Crystal record: CdHg2Se3 (Cmc21)

This crystal was built from CdSe (P63mc) by replacing 66.7% of the Cd by Hg in an ordered pattern.

The geometry is from r2SCAN (VASP, 450 eV cutoff) under symmetry constraints. Values from the hybrid HSE06 (VASP) and PBEsol (VASP) follow a separate relaxation.

Computing times, on virtual CPUs of a shared Intel Xeon server
Method | k-points | One run
r2SCAN (VASP) | 4×4×4 | 2.7 min on 4 CPUs
PBEsol (VASP) | 4×4×4 | 4 min on 1 CPU
mBEEF (VASP) | 4×4×4 | 2.9 min on 4 CPUs
LAK (VASP) | 4×4×4 | 2.7 min on 6 CPUs
HSE06 (VASP) | 2×2×2 | 2.7 min on 16 CPUs
r2SCAN0 (VASP) | 2×2×2 | 3.9 min on 16 CPUs
One run is the wall time to compute the 12-atom cell from scratch, at fixed geometry with those k-points, plus any analysis of its bands, orbitals and charges, which differs between methods. Semilocal runs correct the energies, forces and stresses of HSE06 (VASP) and r2SCAN0 (VASP) for a coarse k-mesh, and a single run's time leaves them out.

Spin-orbit coupling is left out of the properties listed below, though the crystal holds Hg. The HSE06 k-mesh is coarse, which can put its gap about 0.1 eV off.

data_CdHg2Se3
_symmetry_space_group_name_H-M 'Cmc21'
_symmetry_Int_Tables_number 36
_cell_length_a 13.09
_cell_length_b 7.561
_cell_length_c 7.145
_cell_angle_alpha 90
_cell_angle_beta 90
_cell_angle_gamma 90
loop_
_atom_site_label
_atom_site_fract_x
_atom_site_fract_y
_atom_site_fract_z
Se1 0.1656 0.333 0.3768
Se2 0 0.1641 0.8741
Hg1 0.1666 0.3324 0.0007
Cd1 0 0.1665 0.5013

At 0 K, PBEsol finds no imaginary vibration at the zone centre. Its r2SCAN energy of mixing from CdSe and HgSe in the P63mc structure is +5 meV/atom.

Band gap (eV): r2SCAN gives 0.00, HSE06 gives 0.46, PBEsol gives 0.00
Formation energy (eV/atom): r2SCAN gives −0.404, HSE06 gives −0.452, PBEsol gives −0.312
Volume per atom (Å³): r2SCAN gives 29.47, HSE06 gives 29.33, PBEsol gives 28.78
Bulk modulus (GPa): r2SCAN gives 50, PBEsol gives 51
Harmonic-mean electron mass (m_e): HSE06 gives 0.040
Harmonic-mean hole mass (m_e): HSE06 gives 0.14

It has no band gap in r2SCAN. r2SCAN0 typically makes a semiconductor's gap 0.7 eV too wide. The hybrid r2SCAN0 in the program VASP disagrees on the band gap, giving 1.35 eV. Local-orbital vdW-DF2 in the program SIESTA disagrees on the volume per atom, giving 31.88 Å³.